Orthorhombic Zr4Ti2GeAs2 from first principles

Zr4Ti2GeAs2 was modelled from Zr6GeAs2 (P-62m) by replacing 33.3% of the Zr by Ti in an ordered pattern.

Method
VASP relaxed the cell in r2SCAN, with PBE PAW potentials (Ti_sv, Ge_d, As, Zr_sv), a 500 eV cutoff, Gaussian smearing of 0.1 eV. That geometry also served for SOGGA (VASP). A copy was also relaxed with PBEsol (Quantum ESPRESSO) and the machine-learned potential PET-OMAD-S.

Computing times, on virtual CPUs of a shared AMD EPYC server
Method | k-points | One run
r2SCAN (VASP) | 5×5×8 | not given
r2SCAN (GPAW) | 5×5×8 | 5.3 min on 8 CPUs
PBEsol (Quantum ESPRESSO) | 5×5×8 | not given
SOGGA (VASP) | 5×5×8 | not given
PET-OMAD-S | n/a | under 1 s on 1 CPU
One run is the wall time to compute the 9-atom cell from scratch, at fixed geometry with those k-points, plus any analysis of its bands, orbitals and charges, which differs between methods.

SOGGA is a GGA for solids, which keeps the gradient expansion to second order. The density of states is a broadened average over interpolated bands, and can be 20% or more from the value at the Fermi level itself.

Structure
Orthorhombic, Amm2 (No. 38), with a = 3.791 Å, b = 12.480 Å, c = 7.264 Å
Ge 2a (0, 0, 0.000)
As 4e (1/2, 0.1671, 0.499)
Ti 4d (0, 0.2969, 0.298)
Zr 2a (0, 0, 0.407), 4e (1/2, 0.1313, 0.127), 2b (1/2, 0, 0.745)

Properties
Property | Method and value
Formation energy (eV/atom) | r2SCAN gives −0.807, PBEsol gives −0.769, PET-OMAD-S gives −0.777
Volume per atom (Å³) | r2SCAN gives 19.09, PBEsol gives 18.55, PET-OMAD-S gives 18.54
Bulk modulus (GPa) | PET-OMAD-S gives 121
Density of states within 0.4 eV of E_F (states/eV per atom) | r2SCAN gives 0.52, PBEsol gives 0.62, SOGGA gives 0.63

It has no band gap in r2SCAN, and the states at the Fermi level are mainly Zr d and Ti d.

Stability
At 0 K, PET-OMAD-S finds no imaginary vibration in a supercell of 18 atoms. Its r2SCAN energy of mixing from Zr6GeAs2 and Ti6GeAs2 in the P-62m structure is +125 meV/atom.